Monoclinic Sr2Ca3Zn2 from first principles

The starting structure is a calculated one from the Alexandria database (agm005555669).

Our DFT code relaxed the cell in r2SCAN, with our DFT code's soft PAW datasets, plane waves to 500 eV, Gaussian smearing of 0.1 eV. That geometry also served for the hybrid HSE06 (our DFT code). A copy was also relaxed with PBEsol (our DFT code) and the machine-learned potential PET-MAD-S 1.6.

Computing times, on virtual CPUs of a shared AMD EPYC server
Method | k-points | One run
r2SCAN (our DFT code) | 8×8×8 | 3.1 min on 2 CPUs
r2SCAN (VASP) | 8×8×8 | not given
PBEsol (our DFT code) | 8×8×8 | 2.4 min on 2 CPUs
OFR2 (VASP) | 8×8×8 | not given
r2SCAN+D3(BJ)-ATM (our DFT code) | 8×8×8 | 1.8 min on 2 CPUs
HSE06 (our DFT code) | 8×8×8 | 65 s on 16 CPUs
HSE03 (our DFT code) | 8×8×8 | 73 s on 16 CPUs
PET-MAD-S 1.6 | n/a | under 1 s on 1 CPU
One run is the wall time to compute the 7-atom cell from scratch, at fixed geometry with those k-points, plus any analysis of its bands, orbitals and charges, which differs between methods.

HSE06 tends to make a metal's bands too wide and its moments too large, so a GGA is often nearer to measurement. The density of states is a broadened average over interpolated bands, and can be 20% or more from the value at the Fermi level itself.

The crystal is monoclinic (C2/m). Its primitive cell in extended XYZ format, in Å:
7
Lattice="0 -4.3855 0 -6.5959 -2.1928 -0.0222 -2.4933 -2.1928 -8.8785" pbc="T T T"
Ca 0 0 0
Ca -2.608 -2.193 -5.032
Ca -6.482 -6.578 -3.869
Zn -1.173 -2.193 -1.988
Zn -7.917 -6.578 -6.913
Sr -5.39 -4.386 -7.123
Sr -3.699 -4.386 -1.777

At 0 K, PBEsol finds no imaginary vibration at the zone centre.

Property | Method and value
Formation energy (eV/atom) | r2SCAN gives −0.107, PBEsol gives −0.087, PET-MAD-S 1.6 gives −0.116
Volume per atom (Å³) | r2SCAN gives 36.65, PBEsol gives 34.74, PET-MAD-S 1.6 gives 36.30
Bulk modulus (GPa) | PET-MAD-S 1.6 gives 18
Density of states at E_F (states/eV per atom) | r2SCAN gives 1.07, HSE06 gives 0.87, PBEsol gives 1.22
Highest phonon at Γ (cm⁻¹) | PBEsol gives 161, PET-MAD-S 1.6 gives 155

It has no band gap in r2SCAN. It has none in HSE06 or HSE03 either. Local-orbital LDA in the program SIESTA disagrees on the volume per atom, giving 31.96 Å³.